Orthorhombic Lu2HfO5 from first principles

This crystal was built from La2HfO5 (Cmcm) by replacing La by Lu.

r2SCAN: meta-GGA DFT (our DFT code), gave the structure
HSE06: hybrid DFT (VASP), at the r2SCAN geometry
PBEsol: plane-wave DFT (our DFT code), relaxed for itself

Computing times, on virtual CPUs of a shared AMD EPYC server
Method | k-points | One run
r2SCAN (our DFT code) | 7×7×3 | 78 s on 1 CPU
PBEsol (our DFT code) | 7×7×3 | 78 s on 1 CPU
r2SCAN+rVV10 (our DFT code) | 7×7×3 | 84 s on 4 CPUs
HSEsol+SOC (our DFT code) | 4×4×2 | 4.6 min on 8 CPUs
HSE06 (VASP) | 4×4×2 | not given
HSE06+BSE (VASP) | 6×6×2 | not given
One run is the wall time to compute the 16-atom cell from scratch, at fixed geometry with those k-points, plus any analysis of its bands, orbitals and charges, which differs between methods. The time of a method with +BSE in its name includes its semilocal bands and screening, but not the run whose gap it borrows.

For the thermal conductivity, force constants were fitted to randomly displaced supercells, with k-meshes of their own, for the phonons' Boltzmann equation with three-phonon, four-phonon and isotope scattering. The crystal is perfect, ordered and at its 0 K volume, and conduction and scattering by electrons are left out. With r2SCAN or PBEsol, half of about 90 measured crystals came within a fifth and nine in ten within a factor of 2, not counting the softest and most anharmonic, for which no value is given. A learned potential lacks long-range dipole forces, and is typically 10 to 25% from DFT.

Property | r2SCAN | HSE06 | PBEsol
Band gap (eV) | 4.48 | 5.75 | 3.96
Formation energy (eV/atom) | −3.825 | n/a | −3.576
Volume per atom (Å³) | 14.82 | n/a | 14.67
Mean lattice thermal conductivity at 300 K (W/(m K)) | 11.9 | n/a | 10.9

In r2SCAN the gap is indirect; the valence edge is mainly O p and Lu f. TASK in the program GPAW has no result, as it didn't converge within the allowed steps. Excitons were added by the Bethe-Salpeter equation (HSE06+BSE, in VASP), on PBEsol bands moved rigidly to the gap of HSE06. The equation's k-mesh and limited bands can put its refractive index 5% off, or 10% near the absorption edge. HSE06's gap is often 1 to 3 eV too narrow in a wide-gap crystal, and about 1 eV in a thin film, which puts the excitons too low by as much, and an index up to 15% too high. In HSE06+BSE, the mean refractive index at 589 nm is 1.97.

At 0 K, r2SCAN finds no imaginary vibration at the zone centre.

The crystal is orthorhombic, Cmcm (No. 63), with a = 4.045 Å, b = 10.927 Å, c = 10.726 Å. Its sites are O 4c (0, 0.7409, 1/4), 8f (0, 0.0482, 0.1185), 8f (0, 0.2945, 0.0845); Lu 8f (0, 0.1392, 0.5644); Hf 4c (0, 0.1798, 1/4).